Ti5Rh4Al (P4/mmm)

This crystal was modelled from Ti5Ru4Al (P4/mmm) by replacing Ru by Mo, then replacing Mo by Rh.

Method
r2SCAN: meta-GGA DFT (VASP), gave the structure
HSE06: hybrid DFT (our DFT code), relaxed for itself
PBEsol: plane-wave DFT (VASP), relaxed for itself
AM05+SOC: plane-wave DFT (VASP), at the r2SCAN geometry

Computing times, on virtual CPUs of a shared Intel Xeon server
Method | k-points | One run
r2SCAN (VASP) | 9×9×2 | not given
PBEsol (VASP) | 9×9×2 | not given
AM05+SOC (VASP) | 9×9×2 | not given
r2SCAN+rVV10 (our DFT code) | 9×9×2 | 38 s on 1 CPU
HSE06 (our DFT code) | 9×9×2 | 67 s on 4 CPUs
One run is the wall time to compute the 10-atom cell from scratch, at fixed geometry with those k-points, plus any analysis of its bands, orbitals and charges, which differs between methods.

A machine-learned potential finds that this structure, once disturbed, distorts and gains at least 27 meV per atom. Optical values are for the mean permittivity over polarisations, from direct transitions, broadened by 0.1 eV or more, and lack excitons, local fields and phonons. They have a k-mesh of their own (14×14×4), which can leave them a few per cent off. Free electrons have Gaussian fillings of 0.2 eV here, and an assumed damping of 0.1 eV. In tests on known metals, the reflectance of orange or red light was typically 5 points off, but up to 30 in coloured ones such as copper and gold. In tests on known crystals, the index and extinction at 193 nm were typically 0.1 off, and at times 0.6. HSE06 tends to make a metal's bands too wide and its moments too large, so a GGA is often nearer to measurement. The density of states is a broadened average over interpolated bands, and can be 20% or more from the value at the Fermi level itself.

Properties
Property | r2SCAN | HSE06 | PBEsol | AM05+SOC
Formation energy (eV/atom) | −0.699 | −0.763 | −0.650 | n/a
Volume per atom (Å³) | 15.02 | 14.84 | 14.70 | n/a
Reflectance at 589 nm (%) | 46.6 | n/a | 49.3 | n/a
Refractive index at 589 nm | 3.23 | n/a | 3.42 | n/a
Extinction coefficient at 193 nm | 2.36 | n/a | 2.50 | n/a
Density of states at E_F (states/eV per atom) | 1.10 | 0.77 | 1.17 | 1.20

It has no band gap in r2SCAN, and the states at the Fermi level are mainly Ti d and Rh d. It has none in HSE06 either.

Stability
At 0 K, PBEsol in our DFT code finds it unstable against strain.

Structure
The crystal is tetragonal, P4/mmm (No. 123), with a = 3.198 Å, c = 14.684 Å. Its sites are Al 1d (1/2, 1/2, 1/2); Ti 1a (0, 0, 0), 2g (0, 0, 0.1985), 2g (0, 0, 0.3944); Rh 2h (1/2, 1/2, 0.0997), 2h (1/2, 1/2, 0.3000).